Tetragonal AgHgO from first principles

AgHgO was modelled from InCuO (Cmme; itself made from Cu2O by substitution) by replacing Cu by Li, then replacing In by Ag, then replacing Li by Hg.

Method
Structure relaxed by PBE in the program VASP. Relaxed separately: the machine-learned potential SevenNet-0, r2SCAN (VASP) and revPBE (GPAW).

Computing times, on virtual CPUs of a shared server
Method | k-points | One run
PBE (VASP) | 11×11×8 | not given
revPBE (GPAW) | 11×11×8 | 2 min on 2 CPUs
r2SCAN (VASP) | 11×11×8 | not given
SevenNet-0 | n/a | under 1 s on 1 CPU
One run is the wall time to compute the 3-atom cell from scratch, at fixed geometry with those k-points, plus any analysis of its bands, orbitals and charges, which differs between methods.

A machine-learned potential finds that this structure, once disturbed, distorts and gains at least 192 meV per atom. The density of states is a broadened average over interpolated bands, and can be 20% or more from the value at the Fermi level itself. The Fermi velocity is from interpolated bands, which at times puts it 10 to 20% too low.

Structure
data_AgHgO
_symmetry_space_group_name_H-M 'P4/mmm'
_symmetry_Int_Tables_number 123
_cell_length_a 3.622
_cell_length_b 3.622
_cell_length_c 4.308
_cell_angle_alpha 90
_cell_angle_beta 90
_cell_angle_gamma 90
loop_
_atom_site_label
_atom_site_fract_x
_atom_site_fract_y
_atom_site_fract_z
O1 0 0 0.5
Hg1 0.5 0.5 0.5
Ag1 0 0 0

Properties
Formation energy (eV/atom): PBE gives 0.067, SevenNet-0 gives 0.016
Volume per atom (Å³): PBE gives 18.84, SevenNet-0 gives 18.33, r2SCAN gives 18.07, revPBE gives 19.56
Density of states at E_F (states/eV per atom): PBE gives 0.40, r2SCAN gives 0.39, revPBE gives 0.41
Highest phonon at Γ (cm⁻¹): PBE gives 462, SevenNet-0 gives 414, r2SCAN gives 489
Mean Fermi velocity (10⁵ m/s): PBE gives 5.3, r2SCAN gives 5.5, revPBE gives 5.1

It has no band gap in PBE, and the states at the Fermi level are mainly O p and Hg s.

Stability
At 0 K, PBE finds it unstable, with imaginary vibration at the zone centre (down to 44i cm⁻¹). In PBE it is unstable against its elements.